Relaxed structures: MnAl12

In MnAl12, one Mn atom in 4 was replaced by Fe, Co or Re. All runs used one cell of 52 atoms, in which the atoms and the lattice relaxed.

MnAl12 (Im-3), relaxed in vdW-DF2 (VASP):
{"group": "Im-3", "cell": {"a": 7.564}, "sites": [["Al", "24g", 0, 0.1896, 0.3026], ["Mn", "2a", 0, 0, 0]]}

MnAl12 (Im-3), relaxed in HSE06 (our DFT code):
{"group": "Im-3", "cell": {"a": 7.423}, "sites": [["Al", "24g", 0, 0.1853, 0.3046], ["Mn", "2a", 0, 0, 0]]}

MnAl12 (Im-3), relaxed in HISS (our DFT code):
{"group": "Im-3", "cell": {"a": 7.391}, "sites": [["Al", "24g", 0, 0.1847, 0.3052], ["Mn", "2a", 0, 0, 0]]}

Fe substituting for Mn in MnAl12 (Im-3), 1 in 4, relaxed in r2SCAN (our DFT code):
{"group": "Fm-3", "cell": {"a": 14.823}, "sites": [["Al", "48h", 0, 0.0928, 0.1524], ["Al", "48h", 0, 0.0931, 0.3484], ["Al", "96i", 0.0978, 0.25, 0.157], ["Fe", "4a", 0, 0, 0], ["Mn", "4b", 0, 0, 0.5], ["Mn", "8c", 0.25, 0.25, 0.25]]}

Fe substituting for Mn in MnAl12 (Im-3), 1 in 4, relaxed in PBEsol (our DFT code):
{"group": "Fm-3", "cell": {"a": 14.839}, "sites": [["Al", "48h", 0, 0.0927, 0.1526], ["Al", "48h", 0, 0.0928, 0.3481], ["Al", "96i", 0.0975, 0.25, 0.3428], ["Fe", "4a", 0, 0, 0], ["Mn", "4b", 0, 0, 0.5], ["Mn", "8c", 0.25, 0.25, 0.25]]}

Fe substituting for Mn in MnAl12 (Im-3), 1 in 4, relaxed in vdW-DF2 (VASP):
{"group": "Fm-3", "cell": {"a": 15.125}, "sites": [["Al", "48h", 0, 0.0948, 0.1517], ["Al", "48h", 0, 0.0951, 0.3493], ["Al", "96i", 0.0985, 0.25, 0.155], ["Fe", "4a", 0, 0, 0], ["Mn", "4b", 0, 0, 0.5], ["Mn", "8c", 0.25, 0.25, 0.25]]}

Fe substituting for Mn in MnAl12 (Im-3), 1 in 4, relaxed in r2SCAN+rVV10 (our DFT code):
{"group": "Fm-3", "cell": {"a": 14.804}, "sites": [["Al", "48h", 0, 0.0928, 0.1524], ["Al", "48h", 0, 0.093, 0.3483], ["Al", "96i", 0.0977, 0.25, 0.1571], ["Fe", "4a", 0, 0, 0], ["Mn", "4b", 0, 0, 0.5], ["Mn", "8c", 0.25, 0.25, 0.25]]}

Fe substituting for Mn in MnAl12 (Im-3), 1 in 4, relaxed in HSE06 (our DFT code):
{"group": "Fm-3", "cell": {"a": 14.84}, "sites": [["Al", "48h", 0, 0.0928, 0.1526], ["Al", "48h", 0, 0.093, 0.3483], ["Al", "96i", 0.0976, 0.25, 0.1571], ["Fe", "4a", 0, 0, 0], ["Mn", "4b", 0, 0, 0.5], ["Mn", "8c", 0.25, 0.25, 0.25]]}

Fe substituting for Mn in MnAl12 (Im-3), 1 in 4, relaxed in HISS (our DFT code):
{"group": "Fm-3", "cell": {"a": 14.775}, "sites": [["Al", "48h", 0, 0.0925, 0.1527], ["Al", "48h", 0, 0.0927, 0.3481], ["Al", "96i", 0.0973, 0.25, 0.1574], ["Fe", "4a", 0, 0, 0], ["Mn", "4b", 0, 0, 0.5], ["Mn", "8c", 0.25, 0.25, 0.25]]}

Co substituting for Mn in MnAl12 (Im-3), 1 in 4, relaxed in r2SCAN (our DFT code):
{"group": "Fm-3", "cell": {"a": 14.827}, "sites": [["Al", "48h", 0, 0.093, 0.1531], ["Al", "48h", 0, 0.0931, 0.3488], ["Al", "96i", 0.0977, 0.2499, 0.3431], ["Co", "4a", 0, 0, 0], ["Mn", "4b", 0, 0, 0.5], ["Mn", "8c", 0.25, 0.25, 0.25]]}

Co substituting for Mn in MnAl12 (Im-3), 1 in 4, relaxed in PBEsol (our DFT code):
{"group": "Fm-3", "cell": {"a": 14.844}, "sites": [["Al", "48h", 0, 0.0928, 0.1534], ["Al", "48h", 0, 0.0929, 0.3485], ["Al", "96i", 0.0974, 0.2499, 0.3429], ["Co", "4a", 0, 0, 0], ["Mn", "4b", 0, 0, 0.5], ["Mn", "8c", 0.25, 0.25, 0.25]]}

Co substituting for Mn in MnAl12 (Im-3), 1 in 4, relaxed in vdW-DF2 (VASP):
{"group": "Fm-3", "cell": {"a": 15.135}, "sites": [["Al", "48h", 0, 0.0949, 0.1524], ["Al", "48h", 0, 0.0952, 0.3498], ["Al", "96i", 0.0984, 0.2499, 0.3452], ["Co", "4a", 0, 0, 0], ["Mn", "4b", 0, 0, 0.5], ["Mn", "8c", 0.25, 0.25, 0.25]]}

Co substituting for Mn in MnAl12 (Im-3), 1 in 4, relaxed in r2SCAN+rVV10 (our DFT code):
{"group": "Fm-3", "cell": {"a": 14.808}, "sites": [["Al", "48h", 0, 0.0929, 0.1531], ["Al", "48h", 0, 0.0931, 0.3487], ["Al", "96i", 0.0976, 0.2499, 0.343], ["Co", "4a", 0, 0, 0], ["Mn", "4b", 0, 0, 0.5], ["Mn", "8c", 0.25, 0.25, 0.25]]}

Co substituting for Mn in MnAl12 (Im-3), 1 in 4, relaxed in HSE06 (our DFT code):
{"group": "Fm-3", "cell": {"a": 14.85}, "sites": [["Al", "48h", 0, 0.093, 0.1534], ["Al", "48h", 0, 0.093, 0.3488], ["Al", "96i", 0.0976, 0.2499, 0.343], ["Co", "4a", 0, 0, 0], ["Mn", "4b", 0, 0, 0.5], ["Mn", "8c", 0.25, 0.25, 0.25]]}

Co substituting for Mn in MnAl12 (Im-3), 1 in 4, relaxed in HISS (our DFT code):
{"group": "Fm-3", "cell": {"a": 14.786}, "sites": [["Al", "48h", 0, 0.0928, 0.3488], ["Al", "48h", 0, 0.0929, 0.1535], ["Al", "96i", 0.0974, 0.25, 0.3428], ["Co", "4a", 0, 0, 0], ["Mn", "4b", 0, 0, 0.5], ["Mn", "8c", 0.25, 0.25, 0.25]]}

Re substituting for Mn in MnAl12 (Im-3), 1 in 4, relaxed in r2SCAN (our DFT code):
{"group": "Fm-3", "cell": {"a": 14.866}, "sites": [["Al", "48h", 0, 0.0928, 0.348], ["Al", "48h", 0, 0.0944, 0.1545], ["Al", "96i", 0.0984, 0.2498, 0.3427], ["Mn", "4b", 0, 0, 0.5], ["Mn", "8c", 0.25, 0.25, 0.25], ["Re", "4a", 0, 0, 0]]}

Re substituting for Mn in MnAl12 (Im-3), 1 in 4, relaxed in PBEsol (our DFT code):
{"group": "Fm-3", "cell": {"a": 14.879}, "sites": [["Al", "48h", 0, 0.0926, 0.3478], ["Al", "48h", 0, 0.0942, 0.1548], ["Al", "96i", 0.0981, 0.2498, 0.3425], ["Mn", "4b", 0, 0, 0.5], ["Mn", "8c", 0.25, 0.25, 0.25], ["Re", "4a", 0, 0, 0]]}

Re substituting for Mn in MnAl12 (Im-3), 1 in 4, relaxed in vdW-DF2 (VASP):
{"group": "Fm-3", "cell": {"a": 15.168}, "sites": [["Al", "48h", 0, 0.0948, 0.3486], ["Al", "48h", 0, 0.0969, 0.154], ["Al", "96i", 0.0993, 0.2498, 0.3447], ["Mn", "4b", 0, 0, 0.5], ["Mn", "8c", 0.25, 0.25, 0.25], ["Re", "4a", 0, 0, 0]]}

Re substituting for Mn in MnAl12 (Im-3), 1 in 4, relaxed in r2SCAN+rVV10 (our DFT code):
{"group": "Fm-3", "cell": {"a": 14.846}, "sites": [["Al", "48h", 0, 0.0927, 0.3479], ["Al", "48h", 0, 0.0943, 0.1546], ["Al", "96i", 0.0983, 0.2498, 0.3426], ["Mn", "4b", 0, 0, 0.5], ["Mn", "8c", 0.25, 0.25, 0.25], ["Re", "4a", 0, 0, 0]]}

Re substituting for Mn in MnAl12 (Im-3), 1 in 4, relaxed in HSE06 (our DFT code):
{"group": "Fm-3", "cell": {"a": 14.884}, "sites": [["Al", "48h", 0, 0.0926, 0.3477], ["Al", "48h", 0, 0.0943, 0.1548], ["Al", "96i", 0.0981, 0.2498, 0.3425], ["Mn", "4b", 0, 0, 0.5], ["Mn", "8c", 0.25, 0.25, 0.25], ["Re", "4a", 0, 0, 0]]}

Re substituting for Mn in MnAl12 (Im-3), 1 in 4, relaxed in HISS (our DFT code):
{"group": "Fm-3", "cell": {"a": 14.825}, "sites": [["Al", "48h", 0, 0.0923, 0.3475], ["Al", "48h", 0, 0.094, 0.155], ["Al", "96i", 0.0978, 0.2498, 0.3422], ["Mn", "4b", 0, 0, 0.5], ["Mn", "8c", 0.25, 0.25, 0.25], ["Re", "4a", 0, 0, 0]]}
